Relaxed structures: GeSi2

Films of GeSi2 with (100) faces were cut to different thicknesses. Hydrogen caps every broken bond. Indices refer to the conventional cell of the ordered crystal (C2/m). On the cubic axes of the simpler crystal in which Si and Ge aren't told apart, (100) is of the type {110}. The in-plane lattice was held at the bulk's, and all atoms relaxed.

The (100) surface of GeSi2 (C2/m), 5.9 Å film, hydrogen-capped, relaxed in PBE (GPAW):
10
Lattice="3.9382 0 0 0 5.562 0 0 0 19.4139" pbc="T T F"
H 1.969 0.185 6.548
H 0 2.627 6.495
Ge 0 3.514 7.786
Si 1.969 4.894 7.789
Si 1.969 0.718 9.697
Si 0 2.058 9.717
Si 0 3.444 11.625
Ge 1.969 4.824 11.628
H 1.969 0.149 12.919
H 0 2.591 12.866

The (100) surface of GeSi2 (C2/m), 17.7 Å film, hydrogen-capped, relaxed in PBE (GPAW):
22
Lattice="3.9382 0 0 0 5.562 0 0 0 31.2121" pbc="T T F"
H 1.969 0.172 6.533
H 0 2.617 6.511
Ge 0 3.513 7.796
Si 1.969 4.893 7.784
Si 1.969 0.718 9.691
Si 0 2.06 9.733
Ge 1.969 4.839 11.646
Si 0 3.427 11.667
Si 0 2.125 13.642
Ge 1.969 0.713 13.677
Si 0 3.493 15.576
Si 1.969 4.835 15.636
Ge 0 2.053 17.535
Si 1.969 0.641 17.57
Si 1.969 4.901 19.546
Ge 0 3.489 19.566
Si 1.969 0.706 21.479
Si 0 2.048 21.521
Si 0 3.435 23.429
Ge 1.969 4.815 23.416
H 1.969 0.149 24.701
H 0 2.594 24.679
